Relaxed structures: TaIrRh

Films of TaIrRh with (10-10) faces were cut to different thicknesses. Each has the bulk's composition, and bare surfaces. The in-plane lattice was held at the bulk's, and all atoms relaxed.

TaIrRh (P63/mmc), relaxed in PBEsol:
{"group": "P6_3/mmc", "cell": {"a": 4.374, "c": 5.429}, "sites": [["Ir", "2a", 0, 0, 0], ["Rh", "2d", "1/3", "2/3", 0.75], ["Ta", "2c", "1/3", "2/3", 0.25]]}

The (10-10) surface of TaIrRh (P63/mmc), 3.8 Å film, relaxed in r2SCAN:
6
Lattice="4.3897 0 0 0 5.4578 0 0 0 15.5255" pbc="T T F"
Rh 0 4.093 6.425
Ta 0 1.364 6.835
Ir 2.195 0 7.763
Ir 2.195 2.729 7.763
Ta 0 4.093 8.69
Rh 0 1.364 9.1

The (10-10) surface of TaIrRh (P63/mmc), 3.8 Å film, relaxed in PBEsol:
6
Lattice="4.3743 0 0 0 5.4293 0 0 0 15.5255" pbc="T T F"
Rh 0 4.072 6.434
Ta 0 1.357 6.822
Ir 2.187 0 7.763
Ir 2.187 2.715 7.763
Ta 0 4.072 8.703
Rh 0 1.357 9.091

The (10-10) surface of TaIrRh (P63/mmc), 7.6 Å film, relaxed in r2SCAN:
12
Lattice="4.3897 0 0 0 5.4578 0 0 0 19.3137" pbc="T T F"
Rh 0 4.093 6.559
Ta 0 1.364 6.728
Ir 2.195 0.004 7.691
Ir 2.195 2.725 7.691
Ta 0 4.093 8.946
Rh 0 1.364 9.118
Rh 2.195 4.093 10.195
Ta 2.195 1.364 10.368
Ir 0 2.732 11.623
Ir 0 5.454 11.623
Ta 2.195 4.093 12.586
Rh 2.195 1.364 12.755

The (10-10) surface of TaIrRh (P63/mmc), 7.6 Å film, relaxed in PBEsol:
12
Lattice="4.3743 0 0 0 5.4293 0 0 0 19.3137" pbc="T T F"
Rh 0 4.072 6.575
Ta 0 1.357 6.715
Ir 2.187 0.001 7.709
Ir 2.187 2.714 7.709
Ta 0 4.072 8.968
Rh 0 1.357 9.1
Rh 2.187 4.072 10.214
Ta 2.187 1.357 10.346
Ir 0 2.715 11.605
Ir 0 5.429 11.605
Ta 2.187 4.072 12.599
Rh 2.187 1.357 12.738

The (10-10) surface of TaIrRh (P63/mmc), 11.4 Å film, relaxed in r2SCAN:
18
Lattice="4.3897 0 0 0 5.4578 0 0 0 23.1019" pbc="T T F"
Rh 0 4.093 6.579
Ta 0 1.364 6.679
Ir 2.195 0.003 7.697
Ir 2.195 2.726 7.697
Ta 0 4.093 8.977
Rh 0 1.364 9.052
Ta 2.195 1.364 10.307
Rh 2.195 4.093 10.258
Ir 0 0 11.551
Ir 0 2.729 11.551
Rh 2.195 1.364 12.844
Ta 2.195 4.093 12.795
Rh 0 4.093 14.05
Ta 0 1.364 14.125
Ir 2.195 2.732 15.405
Ir 2.195 5.454 15.405
Ta 0 4.093 16.423
Rh 0 1.364 16.523

The (10-10) surface of TaIrRh (P63/mmc), 11.4 Å film, relaxed in PBEsol:
18
Lattice="4.3743 0 0 0 5.4293 0 0 0 23.1019" pbc="T T F"
Rh 0 4.072 6.594
Ta 0 1.357 6.684
Ir 2.187 0 7.716
Ir 2.187 2.714 7.716
Ta 0 4.072 8.992
Rh 0 1.357 9.056
Ta 2.187 1.357 10.305
Rh 2.187 4.072 10.269
Ir 0 0 11.551
Ir 0 2.715 11.551
Rh 2.187 1.357 12.833
Ta 2.187 4.072 12.797
Rh 0 4.072 14.046
Ta 0 1.357 14.11
Ir 2.187 0 15.386
Ir 2.187 2.715 15.386
Ta 0 4.072 16.418
Rh 0 1.357 16.508

The (10-10) surface of TaIrRh (P63/mmc), 15.2 Å film, relaxed in r2SCAN:
24
Lattice="4.3897 0 0 0 5.4578 0 0 0 26.8901" pbc="T T F"
Rh 0 4.093 6.575
Ta 0 1.364 6.679
Ir 2.195 0.002 7.69
Ir 2.195 2.727 7.69
Ta 0 4.093 8.972
Rh 0 1.364 9.054
Rh 2.195 4.093 10.246
Ta 2.195 1.364 10.292
Ir 0 2.731 11.549
Ir 0 5.456 11.549
Rh 2.195 1.364 12.819
Ta 2.195 4.093 12.789
Ta 0 1.364 14.101
Rh 0 4.093 14.071
Ir 2.195 0.002 15.341
Ir 2.195 2.727 15.341
Rh 0 1.364 16.644
Ta 0 4.093 16.599
Rh 2.195 4.093 17.836
Ta 2.195 1.364 17.918
Ir 0 2.731 19.2
Ir 0 5.456 19.2
Ta 2.195 4.093 20.212
Rh 2.195 1.364 20.316

The (10-10) surface of TaIrRh (P63/mmc), 15.2 Å film, relaxed in PBEsol:
24
Lattice="4.3743 0 0 0 5.4293 0 0 0 26.8901" pbc="T T F"
Rh 0 4.072 6.595
Ta 0 1.357 6.69
Ir 2.187 2.716 7.716
Ir 2.187 5.428 7.716
Ta 0 4.072 8.992
Rh 0 1.357 9.063
Ta 2.187 1.357 10.298
Rh 2.187 4.072 10.264
Ir 0 2.717 11.554
Ir 0 5.427 11.554
Rh 2.187 1.357 12.82
Ta 2.187 4.072 12.795
Ta 0 1.357 14.095
Rh 0 4.072 14.07
Ir 2.187 0.002 15.336
Ir 2.187 2.713 15.336
Rh 0 1.357 16.626
Ta 0 4.072 16.592
Rh 2.187 4.072 17.827
Ta 2.187 1.357 17.898
Ir 0 0.001 19.174
Ir 0 2.714 19.174
Ta 2.187 4.072 20.201
Rh 2.187 1.357 20.295
